Relaxed structures: MgGeP2

In MgGeP2, one P atom in 20 was replaced by F or Bi. All runs used one cell of 40 atoms, in which the atoms and the lattice relaxed.

F substituting for P in MgGeP2 (I-42d), 1 in 20, relaxed in HSE06:
40
Lattice="2.8008 -8.8158 -5.1597 -2.8734 8.8095 -5.1887 8.4955 2.9413 -5.1135" pbc="T T T"
Ge 5.575 2.878 -12.891
Mg 8.337 -0.13 -12.849
P 9.904 -1.735 -11.644
P 6.947 1.554 -11.536
P 4.188 4.128 -11.52
Ge 8.533 -2.981 -10.263
Ge 2.715 2.857 -10.252
Mg 5.662 5.821 -10.324
Mg 5.5 -0.046 -10.099
P 7.445 4.336 -9.256
P 3.997 7.322 -9.12
P 1.405 -1.54 -8.988
P 7.251 -1.516 -8.971
P 1.505 4.405 -9.028
P 9.79 -4.418 -8.87
P 3.794 1.395 -8.798
Mg 5.692 2.927 -7.94
Ge 2.801 5.877 -7.755
Ge 8.499 0.006 -7.732
Mg 5.677 -2.961 -7.602
Mg 0.02 2.993 -7.572
Ge 2.455 -0.116 -7.487
P 7.032 1.312 -6.507
P 4.352 4.608 -6.54
P 4.216 -7.217 -6.448
P 4.177 -1.265 -6.443
F 1.396 2.451 -6.405
P -1.481 4.642 -6.422
P 1.397 7.164 -6.411
Ge 0.212 -0.155 -5.476
Mg 2.789 3.075 -5.306
Mg 2.848 -3.04 -5.24
Ge 5.611 0.034 -5.178
Mg 8.458 2.9 -5.13
Ge -0.031 5.884 -5.102
P 1.307 -1.542 -3.953
P 4.334 1.515 -3.929
P 1.288 4.467 -3.811
Ge 0.051 2.86 -2.677
Mg 2.847 -0.045 -2.589

F substituting for P in MgGeP2 (I-42d), 1 in 20, relaxed in PBEsol:
40
Lattice="2.8048 -8.8483 -5.0771 -2.8859 8.8409 -5.1086 8.5161 2.9514 -5.0256" pbc="T T T"
Ge 5.58 2.875 -12.66
Mg 8.315 -0.145 -12.616
P 9.931 -1.746 -11.473
P 6.941 1.549 -11.293
P 4.198 4.131 -11.291
Ge 8.568 -3.01 -10.101
Ge 2.689 2.868 -10.067
Mg 5.674 5.852 -10.14
Mg 5.488 -0.06 -9.851
P 7.492 4.366 -9.15
P 3.982 7.357 -9.004
P 1.468 4.421 -8.862
P 1.378 -1.562 -8.833
P 7.284 -1.538 -8.817
P 9.82 -4.453 -8.705
P 3.76 1.404 -8.621
Mg 5.71 2.949 -7.912
Ge 8.529 0.012 -7.612
Ge 2.795 5.905 -7.635
Mg 5.713 -2.976 -7.436
Mg -0.01 2.98 -7.411
Ge 2.403 -0.105 -7.349
P 4.388 4.627 -6.481
P 4.177 -1.244 -6.379
P 7.031 1.335 -6.45
P 4.219 -7.248 -6.343
F 1.404 2.409 -6.289
P -1.491 4.673 -6.302
P 1.408 7.207 -6.289
Ge 0.23 -0.154 -5.423
Mg 2.826 3.091 -5.253
Mg 2.865 -3.049 -5.193
Ge 5.611 0.058 -5.118
Mg 8.469 2.894 -5.057
Ge -0.022 5.912 -5.003
P 1.327 -1.547 -3.907
P 4.335 1.53 -3.863
P 1.326 4.493 -3.747
Ge 0.07 2.872 -2.656
Mg 2.859 -0.049 -2.543

F substituting for P in MgGeP2 (I-42d), 1 in 20, relaxed in r2SCAN:
40
Lattice="2.8122 -8.8064 -5.1832 -2.8691 8.8008 -5.2048 8.5154 2.939 -5.1463" pbc="T T T"
Ge 5.598 2.877 -12.954
Mg 8.384 -0.113 -12.912
P 9.933 -1.723 -11.689
P 6.974 1.555 -11.6
P 4.21 4.134 -11.587
Mg 5.677 5.82 -10.371
Ge 8.558 -2.975 -10.312
Ge 2.743 2.863 -10.31
Mg 5.534 -0.049 -10.179
P 7.438 4.341 -9.271
P 1.526 4.399 -9.073
P 4.024 7.316 -9.145
P 1.441 -1.535 -9.033
P 7.269 -1.512 -9.02
P 9.817 -4.419 -8.923
P 3.847 1.404 -8.87
Mg 5.709 2.924 -7.946
Ge 8.517 0.001 -7.768
Ge 2.82 5.865 -7.788
Mg 5.691 -2.958 -7.655
Ge 2.516 -0.104 -7.557
Mg 0.039 2.98 -7.619
P 4.358 4.597 -6.552
P 4.231 -7.208 -6.478
P 4.199 -1.271 -6.473
P 7.058 1.305 -6.527
P -1.47 4.62 -6.455
F 1.408 2.459 -6.437
P 1.404 7.149 -6.448
Ge 0.187 -0.138 -5.467
Mg 2.792 3.059 -5.317
Mg 2.852 -3.021 -5.248
Ge 5.632 0.026 -5.201
Mg 8.487 2.898 -5.158
Ge -0.022 5.866 -5.133
P 1.294 -1.534 -3.961
P 4.344 1.502 -3.951
P 1.288 4.453 -3.828
Ge 0.045 2.863 -2.673
Mg 2.846 -0.046 -2.605

Bi substituting for P in MgGeP2 (I-42d), 1 in 20, relaxed in HSE06:
40
Lattice="2.9225 -8.6753 -5.3559 -2.8934 8.6757 -5.3405 8.7341 2.8906 -5.372" pbc="T T T"
Mg 8.803 0.012 -13.403
Ge 5.898 2.862 -13.359
P 4.415 4.135 -12.076
P 7.249 7.358 -12.051
P 10.215 -1.618 -12.028
P 7.324 1.585 -12.042
Mg 5.851 -0.05 -10.791
Ge 8.722 -2.877 -10.743
Mg 0.057 -0.008 -10.695
Ge 2.963 2.877 -10.741
Mg 5.83 5.738 -10.682
Ge 8.65 2.84 -10.592
P 9.973 -4.379 -9.462
P 4.284 1.432 -9.463
P 1.694 4.38 -9.466
P 1.708 -1.476 -9.415
P 7.45 -1.461 -9.382
P 4.224 7.223 -9.351
P 7.393 4.307 -9.271
Mg -0.168 3.089 -8.314
Ge 3.049 -0.049 -8.148
Ge 2.914 5.78 -8.054
Mg 5.848 -2.895 -8.012
Ge 8.702 -0.027 -8.011
Mg 5.779 2.855 -7.968
P 4.381 -7.057 -6.7
P 4.427 -1.277 -6.708
P 7.281 1.26 -6.675
Bi 1.474 1.506 -6.693
P 4.355 4.541 -6.697
P 1.439 7.004 -6.722
Mg 2.913 -2.825 -5.387
Ge 0.006 5.727 -5.384
Ge 5.848 -0.014 -5.349
Mg 3.114 3.082 -5.073
P 1.242 -1.485 -3.96
P 4.6 1.397 -3.954
P 1.239 4.356 -3.946
Mg 2.887 -0.016 -2.68
Ge -0.021 2.879 -2.641

Bi substituting for P in MgGeP2 (I-42d), 1 in 20, relaxed in PBEsol:
40
Lattice="2.9289 -8.6803 -5.3182 -2.8981 8.6805 -5.302 8.7483 2.8911 -5.335" pbc="T T T"
Mg 8.828 0.011 -13.307
Ge 5.918 2.855 -13.262
P 7.353 1.585 -11.953
P 4.424 4.138 -12.006
P 7.26 7.348 -11.971
P 10.234 -1.618 -11.93
Ge 8.728 -2.883 -10.67
Mg 5.867 -0.055 -10.731
Ge 2.975 2.877 -10.674
Mg 0.065 -0.011 -10.62
Mg 5.84 5.731 -10.606
Ge 8.673 2.857 -10.516
P 9.986 -4.395 -9.411
P 4.302 1.43 -9.41
P 1.701 4.386 -9.417
P 1.715 -1.474 -9.347
P 7.454 -1.465 -9.317
P 4.242 7.221 -9.278
P 7.395 4.3 -9.192
Mg -0.184 3.105 -8.302
Ge 3.053 -0.034 -8.089
Mg 5.85 -2.895 -7.954
Ge 8.715 -0.032 -7.954
Ge 2.916 5.779 -7.999
Mg 5.78 2.846 -7.9
P 4.389 -7.064 -6.655
P 4.432 -1.273 -6.661
P 1.438 7.005 -6.677
P 7.297 1.261 -6.623
Bi 1.479 1.553 -6.647
P 4.352 4.532 -6.647
Mg 2.917 -2.814 -5.35
Ge 5.865 -0.021 -5.308
Ge 0.002 5.726 -5.349
Mg 3.138 3.093 -4.988
P 1.244 -1.484 -3.93
P 4.614 1.381 -3.913
P 1.233 4.356 -3.911
Mg 2.887 -0.022 -2.659
Ge -0.03 2.878 -2.616

Bi substituting for P in MgGeP2 (I-42d), 1 in 20, relaxed in r2SCAN:
40
Lattice="2.924 -8.6809 -5.3572 -2.8953 8.6812 -5.3421 8.7391 2.8925 -5.373" pbc="T T T"
Mg 8.807 0.011 -13.408
Ge 5.901 2.863 -13.362
P 4.418 4.139 -12.079
P 7.252 7.362 -12.054
P 10.221 -1.617 -12.031
P 7.329 1.585 -12.045
Mg 5.855 -0.05 -10.794
Ge 8.726 -2.879 -10.746
Mg 0.055 -0.009 -10.7
Ge 2.964 2.88 -10.745
Mg 5.834 5.741 -10.684
Ge 8.654 2.841 -10.593
P 9.979 -4.382 -9.465
P 4.288 1.433 -9.467
P 1.692 4.382 -9.468
P 1.708 -1.476 -9.419
P 7.453 -1.462 -9.385
P 4.227 7.227 -9.353
P 7.396 4.309 -9.272
Mg -0.171 3.091 -8.317
Ge 3.051 -0.05 -8.152
Ge 2.915 5.783 -8.056
Mg 5.851 -2.897 -8.013
Ge 8.707 -0.028 -8.012
Mg 5.782 2.857 -7.972
P 4.383 -7.063 -6.701
P 4.428 -1.279 -6.709
P 7.284 1.261 -6.677
Bi 1.475 1.515 -6.694
P 4.358 4.543 -6.699
P 1.441 7.009 -6.722
Mg 2.914 -2.826 -5.388
Ge 0.006 5.731 -5.385
Ge 5.851 -0.014 -5.35
Mg 3.119 3.086 -5.073
P 1.243 -1.485 -3.96
P 4.602 1.397 -3.954
P 1.242 4.358 -3.947
Mg 2.889 -0.017 -2.679
Ge -0.021 2.881 -2.641
